Relaxed structures: SnSb2Te4

A uniaxial stress strained a sheet of SnSb2Te4 in its plane, at right angles to a shortest lattice vector. Positive strain is tensile. The atoms and the rest of the lattice relaxed, so that the only stress is the imposed one.

A sheet of SnSb2Te4, +1.5% uniaxial strain in its plane, at right angles to a shortest lattice vector, relaxed in PBEsol (VASP):
7
Lattice="0 4.2759 0 -3.772 -2.1379 0 0 0 24.1057" pbc="T T F"
Te -3.721 2.138 6.576
Sb -1.216 2.138 8.225
Te -2.497 0 10.173
Sn 0 0 12.053
Te -1.275 2.138 13.933
Sb -2.556 0 15.881
Te -0.051 0 17.53

A sheet of SnSb2Te4, +3% uniaxial strain in its plane, at right angles to a shortest lattice vector, relaxed in PBEsol (VASP):
7
Lattice="0 4.2627 0 -3.8278 -2.1313 0 0 0 24.1057" pbc="T T F"
Te -3.73 2.131 6.609
Sb -1.196 2.131 8.246
Te -2.518 0 10.183
Sn 0 0 12.053
Te -1.309 2.131 13.922
Sb -2.632 0 15.86
Te -0.098 0 17.497

A sheet of SnSb2Te4, +6% uniaxial strain in its plane, at right angles to a shortest lattice vector, relaxed in PBEsol (VASP):
7
Lattice="0 4.2382 0 -3.9392 -2.1191 0 0 0 24.1057" pbc="T T F"
Te -3.754 2.119 6.673
Sb -1.157 2.119 8.287
Te -2.564 0 10.204
Sn 0 0 12.053
Te -1.375 2.119 13.902
Sb -2.782 0 15.819
Te -0.185 0 17.433

A sheet of SnSb2Te4, +6% uniaxial strain in its plane, at right angles to a shortest lattice vector, other dimensions held, relaxed in PBEsol (VASP):
7
Lattice="0 4.2912 0 -3.9392 -2.1456 0 0 0 24.1057" pbc="T T F"
Te -3.788 2.146 6.708
Sb -1.186 2.146 8.31
Te -2.576 0 10.215
Sn 0 0 12.053
Te -1.364 2.146 13.891
Sb -2.754 0 15.796
Te -0.151 0 17.397
